Relaxed structures: FeS2

The outermost plane of S on both faces of a (001) film of FeS2 was replaced by Se or Te. The film has 18 atoms in its cell. They relaxed, at the in-plane lattice that an earlier step gave it.

A (001) film of FeS2, about 8 Å thick, relaxed in LDA (GPAW):
18
Lattice="5.287 0 0 0 5.287 0 0 0 19.5544" pbc="T T F"
S 4.611 1.966 6.544
S 3.32 4.609 6.544
Fe 5.247 0.051 7.232
Fe 2.684 2.695 7.232
S 2.012 0.654 7.695
S 0.632 3.298 7.695
S 4.654 0.637 9.152
S 3.276 3.28 9.152
Fe 2.644 0 9.777
Fe 0 2.644 9.777
S 2.011 2.007 10.402
S 0.633 4.65 10.402
S 4.655 1.989 11.859
S 3.275 4.633 11.859
Fe 2.604 2.592 12.323
Fe 0.04 5.236 12.323
S 1.967 0.678 13.01
S 0.676 3.321 13.01

A (001) film of FeS2, about 8 Å thick, with Se for the outermost S, relaxed in LDA (GPAW):
18
Lattice="5.287 0 0 0 5.287 0 0 0 19.4563" pbc="T T F"
Se 4.666 1.999 6.281
Se 3.264 4.642 6.281
Fe 0.028 0.039 7.183
Fe 2.615 2.682 7.183
S 2.006 0.688 7.707
S 0.637 3.331 7.707
S 4.662 0.639 9.076
S 3.269 3.283 9.076
Fe 2.644 0 9.728
Fe 0 2.644 9.728
S 2.018 2.004 10.381
S 0.625 4.648 10.381
S 4.65 1.956 11.749
S 3.281 4.599 11.749
Fe 2.672 2.605 12.273
Fe 5.259 5.248 12.273
Se 2.023 0.645 13.175
Se 0.621 3.288 13.175

A (001) film of FeS2, about 8 Å thick, with Te for the outermost S, relaxed in LDA (GPAW) (doubtful):
18
Lattice="5.287 0 0 0 5.287 0 0 0 19.4563" pbc="T T F"
Te 4.801 2.061 5.982
Te 3.129 4.704 5.982
Fe 0.085 0.029 7.173
Fe 2.558 2.673 7.173
S 2.002 0.717 7.766
S 0.641 3.361 7.766
S 4.663 0.643 9.048
S 3.268 3.286 9.048
Fe 2.644 0 9.728
Fe 0 2.644 9.728
S 2.019 2.001 10.408
S 0.624 4.644 10.408
S 4.646 1.926 11.69
S 3.285 4.57 11.69
Fe 2.729 2.614 12.284
Fe 5.202 5.258 12.284
Te 2.158 0.583 13.474
Te 0.486 3.226 13.474
